Crystal record: Sc2GaAlN4 (Imm2)

Sc2GaAlN4 was built from Sc2InAlN4 (P4/mmm; itself made from ScN by substitution) by replacing In by Ga, then rearranging the Sc and Ga atoms into a pattern of space group Imm2.

The geometry is from PBEsol (VASP, 520 eV cutoff) under symmetry constraints. Single-point runs followed with the hybrid HSE06 (VASP). Values from the machine-learned potential PET-MAD-S 1.6 follow a separate relaxation.

Computing times, on virtual CPUs of a shared server
Method | k-points | One run
PBEsol (VASP) | 6×6×6 | 3.7 min on 2 CPUs
r2SCAN (VASP) | 6×6×6 | 4.9 min on 4 CPUs
HSE06 (VASP) | 3×3×3 | 8.2 min on 8 CPUs
PET-MAD-S 1.6 | n/a | under 1 s on 1 CPU
One run is the wall time to compute the 16-atom cell from scratch, at fixed geometry with those k-points, plus any analysis of its bands, orbitals and charges, which differs between methods.

The crystal is orthorhombic, Imm2 (No. 44), with a = 4.361 Å, b = 4.370 Å, c = 17.099 Å. Its sites are N 2a (0, 0, 0.1304), 2a (0, 0, 0.6306), 2b (0, 1/2, 0.2496), 2b (1/2, 0, 0.2555), 2a (0, 0, 0.3718), 2a (0, 0, 0.8686), 2b (1/2, 0, 0.4950), 2b (1/2, 0, 0.0005); Al 2a (0, 0, 0.2515), 2a (0, 0, 0.7517); Sc 2b (0, 1/2, 0.1264), 2b (1/2, 0, 0.1291), 2b (0, 1/2, 0.3719), 2a (0, 0, 0.9969); Ga 2b (1/2, 0, 0.3731), 2a (0, 0, 0.4975).

At 0 K, PET-MAD-S 1.6 finds it unstable, with imaginary vibration in a supercell of 64 atoms (down to 44i cm⁻¹). In PBEsol another ordering, of space group P4mm, lies 44 meV/atom lower.

Property | Method and value
Band gap (eV) | PBEsol gives 0.65, HSE06 gives 1.87
Formation energy (eV/atom) | PBEsol gives −1.332, PET-MAD-S 1.6 gives −1.435
Volume per atom (Å³) | PBEsol gives 10.18, PET-MAD-S 1.6 gives 10.20
Bulk modulus (GPa) | PET-MAD-S 1.6 gives 208

In PBEsol the gap is direct in this ordered cell; the valence edge is mainly N p; the conduction edge is mainly Sc d.